Computed properties of MoV3S4Se4 (P3m1)

MoV3S4Se4 was built from MoSn3S4Se4 (P3m1; itself made from SnS2 by substitution) by replacing Sn by V.

rev-vdW-DF2: plane-wave DFT (VASP), gave the structure
r2SCAN+rVV10: meta-GGA DFT (VASP), relaxed for itself
SCAN+rVV10: meta-GGA DFT (VASP), at the rev-vdW-DF2 geometry

Computing times, on virtual CPUs of a shared Intel Xeon server
Method | k-points | One run
rev-vdW-DF2 (VASP) | 11×11×2 | 4.2 min on 16 CPUs
r2SCAN+rVV10 (VASP) | 11×11×2 | 7.8 min on 16 CPUs
SCAN+rVV10 (VASP) | 11×11×2 | 8.9 min on 8 CPUs
One run is the wall time to compute the 12-atom cell from scratch, at fixed geometry with those k-points, plus any analysis of its bands, orbitals and charges, which differs between methods.

A machine-learned potential finds that this structure, once disturbed, distorts and gains at least 25 meV per atom. The formation energy's elemental references include the S8 molecule. SCAN+rVV10 is the meta-GGA SCAN with nonlocal correlation for dispersion forces. The density of states is a broadened average over interpolated bands, and can be 20% or more from the value at the Fermi level itself. The spins were started parallel, and another order may lie lower.

Method | Formation energy (eV/atom) | Spin moment per atom (μB) | Volume per atom (Å³) | Density of states within 0.4 eV of E_F (states/eV per atom)
rev-vdW-DF2 | −0.804 | 0.02 | 18.49 | 0.62
r2SCAN+rVV10 | n/a | 0.26 | n/a | 0.58
SCAN+rVV10 | n/a | 0.24 | n/a | 0.51

It has no band gap in rev-vdW-DF2, and the states at the Fermi level are mainly V d. The hybrid HSE06 in the program VASP has no result, as it failed a test of convergence.

The crystal is trigonal (P3m1). Its primitive cell in fractional coordinates:
a, b, c = 3.244, 3.244, 24.341 Å; α, β, γ = 90°, 90°, 120°
S 0.3333 0.6667 0.2535
S 0.6667 0.3333 0.6287
S 0.3333 0.6667 0.501
S 0.3333 0.6667 0.7449
Se 0 0 0.3784
Se 0.6667 0.3333 0.131
Se 0.3333 0.6667 0.9991
Se 0 0 0.8697
Mo 0 0 0.5648
V 0.6667 0.3333 0.3112
V 0 0 0.0651
V 0.6667 0.3333 0.8026